Tetragonal MgTl2SnTe4 from first principles

The starting structure is a calculated one, made by putting other elements into a structure from the Materials Project or the Crystallography Open Database and relaxing it with the learned potential PET-OMat.

We optimised the atoms and lattice with plane-wave HSE06 in VASP, keeping the symmetry. For comparison we relaxed it with r2SCAN (VASP) and the machine-learned potential PET-OMat-S.

Computing times, on virtual CPUs of a shared Intel Xeon server
Method | k-points | One run
HSE06 (VASP) | 3×3×3 | not given
r2SCAN (VASP) | 5×5×5 | not given
GLLB-SC (GPAW) | 5×5×5 | 1.8 min on 2 CPUs
revM06 (VASP) | 3×3×3 | not given
PET-OMat-S | n/a | under 1 s on 1 CPU
One run is the wall time to compute the 8-atom cell from scratch, at fixed geometry with those k-points, plus any analysis of its bands, orbitals and charges, which differs between methods. Semilocal runs correct the energies, forces and stresses of HSE06 (VASP) for a coarse k-mesh, and a single run's time leaves them out.

Spin-orbit coupling is left out of the properties listed below, though the crystal holds Te and Tl.

The crystal is tetragonal (I-42m). Its primitive cell in extended XYZ format, in Å:
8
Lattice="-4.3186 4.3186 3.6024 4.3186 -4.3186 3.6024 4.3186 4.3186 -3.6024" pbc="T T T"
Mg 0 0 0
Sn 0 0 3.602
Te -1.517 1.517 1.854
Te 1.517 1.517 5.351
Te 1.517 -1.517 1.854
Te 2.801 2.801 1.749
Tl 4.319 0 0
Tl 0 4.319 0

Mg has 4 Te at 2.84 Å; Sn has 4 Te at 2.77 Å.

At 0 K, PET-OMat-S finds a vibration that is very soft or unstable.

Property | HSE06 | r2SCAN | PET-OMat-S
Band gap (eV) | 1.13 | 0.94 | n/a
Formation energy (eV/atom) | −0.503 | −0.517 | −0.431
Volume per atom (Å³) | 33.59 | 33.80 | 34.33
Harmonic-mean electron mass (m_e) | n/a | 0.336 | n/a
Harmonic-mean hole mass (m_e) | n/a | 0.45 | n/a

revM06 typically makes a semiconductor's gap 1.3 eV too wide. The hybrid revM06 in the program VASP disagrees on the band gap, giving 2.75 eV. Local-orbital WC in the program SIESTA disagrees on the band gap, giving 0.11 eV.